Relaxed structures: BiInSb2Te6

Sheets with different numbers of (100) layers were taken from layered BiInSb2Te6, stacked as in the bulk. Indices refer to the conventional cell of the ordered crystal (Cm). On the hexagonal axes of the simpler crystal in which In and Bi aren't told apart, (100) is of the type {0001}. Each sheet stands free in vacuum, and its atoms and in-plane lattice relaxed.

BiInSb2Te6 (Cm), relaxed in PBE+D3(BJ) (VASP):
{"group": "Cm", "cell": {"a": 20.004, "b": 4.306, "c": 7.429, "beta": 97.42}, "sites": [["Bi", "2a", 0.4001, 0, 0.8002], ["In", "2a", 0.4009, 0.5, 0.3014], ["Sb", "2a", 0.0984, 0, 0.7001], ["Sb", "2a", 0.0992, 0.5, 0.2001], ["Te", "2a", 0.001, 0, 0.0079], ["Te", "2a", 0.1842, 0.5, 0.8929], ["Te", "2a", 0.1843, 0, 0.3967], ["Te", "2a", 0.314, 0.5, 0.5963], ["Te", "2a", 0.3191, 0, 0.1148], ["Te", "2a", 0.4987, 0, 0.4896]]}

A sheet of BiInSb2Te6 (Cm), 1 layer, relaxed in PBE+D3(BJ) (VASP):
10
Lattice="4.2754 0 0 0 7.3736 0 0 0 20.3451" pbc="T T F"
Te 0 2.501 6.473
Te 2.138 6.05 6.591
Bi 2.138 1.216 8.176
In 0 4.887 8.191
Te 2.138 3.769 10.169
Te 0 7.313 10.232
Sb 0 2.471 12.127
Sb 2.138 6.151 12.195
Te 2.138 1.292 13.844
Te 0 4.904 13.89

A sheet of BiInSb2Te6 (Cm), 2 layers, relaxed in PBE+D3(BJ) (VASP):
20
Lattice="4.2864 0 0 0 7.4004 0 0 0 30.2637" pbc="T T F"
Te 0 2.53 6.449
Te 2.143 6.069 6.572
Bi 2.143 1.225 8.132
In 0 4.914 8.18
Te 2.143 3.771 10.145
Te 0 7.349 10.183
Sb 0 2.471 12.11
Sb 2.143 6.176 12.123
Te 2.143 1.267 13.826
Te 0 4.936 13.826
Te 2.143 3.78 16.436
Te 0 7.377 16.539
In 2.143 6.192 18.145
Bi 0 2.504 18.156
Te 0 5.074 20.116
Te 2.143 1.221 20.188
Sb 0 0.054 22.141
Sb 2.143 3.767 22.078
Te 0 2.58 23.783
Te 2.143 6.208 23.834
